Crystal record: Ca2TeH2 (I4/mmm)

The starting structure is a calculated one from the Alexandria database (agm002923691).

Method
Structure relaxed by r2SCAN in the program VASP. Also run on that structure: the hybrid HSE06 (VASP).

Computing times, on virtual CPUs of a shared Intel Xeon server
Method | k-points | One run
r2SCAN (VASP) | 10×10×10 | not given
MS2 (GPAW) | 10×10×10 | 10 min on 2 CPUs
r2SCAN-L (VASP) | 10×10×10 | not given
PBEsol0 (VASP) | 6×6×6 | not given
HSE06 (VASP) | 10×10×10 | not given
RPA@r2SCAN (VASP) | n/a | not given
One run is the wall time to compute the 5-atom cell from scratch, at fixed geometry with those k-points, plus any analysis of its bands, orbitals and charges, which differs between methods. HSE06 (VASP) takes its exact exchange from every second k-point along each axis. The RPA's time for a cell covers about twenty starts of its program, on the primitive cell and several k-meshes, which count as one run.

Spin-orbit coupling is left out of the gap, though the crystal holds Te. A mobility here is the drift mobility that phonons alone allow, with no impurities, defects or alloy disorder; a Hall mobility can be 0.6 to 2 times that. It is from the Boltzmann equation at the r2SCAN geometry, with bands fitted to a separate HSE06 run and spin–orbit coupling added. The phonons and couplings are PBEsol's, as the program for them takes no meta-GGA. The phonons are adjusted to match the speeds of sound and zone-centre vibrations of r2SCAN (VASP), and PBEsol's permittivity is lowered by a rule tuned to measured ones. In tests with r2SCAN the mobility was 0.7 to 1.2 times the highest measured one for the purest crystals (Si, Ge, GaAs and InP). Across 33 crystals this ratio was typically 1.3, as it was with PBEsol, and between 0.8 and 5 in four cases out of five. A change of under about 10% can be numerical.

Structure
The crystal is tetragonal (I4/mmm). Its primitive cell in POSCAR format:
Ca2TeH2
1.0
0 -3.9609 0
-3.9609 0 0
1.9805 -1.9805 -6.0638
H Ca Te
2 2 1
Direct
0.75 0.75 0.5
0.25 0.25 0.5
0.3502 0.6498 0.2996
0.6498 0.3502 0.7004
0 0 0

Properties
Method | Band gap (eV) | Formation energy (eV/atom) | Volume per atom (Å³) | Electron mobility at 300 K (mean over directions), in cm²/(V s)
r2SCAN | 1.62 | −1.150 | 19.03 | 84.1
HSE06 | 1.87 | n/a | n/a | n/a

In r2SCAN the gap is indirect; the valence edge is mainly Te p; the conduction edge is mainly Ca d and Ca s. The hybrid PBEsol0 in the program VASP disagrees on the band gap, giving 2.46 eV. All-electron LDA in the program FLEUR disagrees on the band gap, giving 1.07 eV.

Stability
At 0 K, r2SCAN finds no imaginary vibration at the zone centre. The RPA's numerical error is about 5 meV per atom in a crystal with a clear gap and 15 in one without, or at times three times that, so it doesn't resolve smaller differences. In RPA@r2SCAN (VASP), at the r2SCAN geometry, this crystal's formation energy from the elements is −1.124 eV/atom.